Relaxed structures: Si2CGe

One point defect at a time was put into Si2CGe: Si-on-C antisite; Ge vacancy; Ge interstitial. The perfect cell has 28 atoms. Its lattice was held, and the atoms relaxed.

Si2CGe (R3m), relaxed in PBEsol (GPAW):
{"group": "R3m", "cell": {"a": 3.347, "c": 18.242}, "sites": [["C", "3a", 0, 0, 0.5], ["Ge", "3a", 0, 0, 0.9929], ["Si", "3a", 0, 0, 0.3955], ["Si", "3a", 0, 0, 0.8617]]}

A neutral Si-on-C antisite in Si2CGe (R3m), 28-atom cell, relaxed in PBEsol (GPAW):
{"group": "R3", "cell": {"a": 8.854, "c": 18.242}, "sites": [["C", "9b", 0.0424, 0.8126, 0.3108], ["C", "9b", 0.1426, 0.4395, 0.6402], ["Ge", "3a", 0, 0, 0.1515], ["Ge", "9b", 0.0616, 0.8022, 0.8197], ["Ge", "9b", 0.1471, 0.4264, 0.1469], ["Si", "3a", 0, 0, 0.2829], ["Si", "3a", 0, 0, 0.6454], ["Si", "3a", 0, 0, 0.7695], ["Si", "9b", 0.0403, 0.8022, 0.9483], ["Si", "9b", 0.0563, 0.8086, 0.4145], ["Si", "9b", 0.1157, 0.3938, 0.2761], ["Si", "9b", 0.1435, 0.4358, 0.7438]]}

A neutral Ge vacancy in Si2CGe (R3m), 28-atom cell, relaxed in PBEsol (GPAW):
{"group": "R3", "cell": {"a": 8.854, "c": 18.242}, "sites": [["C", "3a", 0, 0, 0.5035], ["C", "9b", 0.0494, 0.8075, 0.1704], ["C", "9b", 0.1443, 0.4318, 0.499], ["Ge", "9b", 0.0711, 0.587, 0.3377], ["Ge", "9b", 0.1386, 0.4134, 0.0063], ["Si", "3a", 0, 0, 0.1269], ["Si", "3a", 0, 0, 0.6096], ["Si", "9b", 0.0475, 0.807, 0.8037], ["Si", "9b", 0.059, 0.8111, 0.2746], ["Si", "9b", 0.1419, 0.428, 0.1402], ["Si", "9b", 0.1726, 0.0286, 0.9359]]}

A neutral Ge interstitial in Si2CGe (R3m), 28-atom cell, relaxed in PBEsol (GPAW):
29
Lattice="-1.6733 4.8304 -6.0805 -3.3466 -3.8643 -6.0805 -5.0199 0.9661 6.0805" pbc="T T T"
Si -5.048 0.888 -9.701
Si -3.7 0.477 -7.259
Si -6.082 0.127 -7.201
Ge -3.283 2.539 -6.003
Ge -6.58 2.215 -5.922
Ge -3.033 -1.169 -5.737
Si -4.982 -1.182 -3.701
Si -3.371 2.059 -3.652
Si -6.523 1.808 -3.595
Si -8.239 -0.743 -3.436
C -4.885 0.763 -3.345
C -1.617 1.399 -3.28
Si -5.03 4.761 -3.117
C -3.46 -2.179 -2.987
C -8.28 1.123 -2.986
C -3.333 3.866 -2.93
C -6.73 -1.915 -2.834
C -6.314 3.407 -2.613
Si -1.672 0.369 -1.658
Si -5.1 0.483 -1.466
Si -3.385 -1.326 -1.28
Si -6.496 -1.382 -1.044
Si -6.228 2.506 -0.921
Ge -6.602 5.505 0.025
Ge -2.349 1.938 0.134
Ge -4.702 3.735 0.331
Ge -4.124 0.32 0.776
Si -6.321 1.139 1.348
Ge -6.433 -0.617 2.966
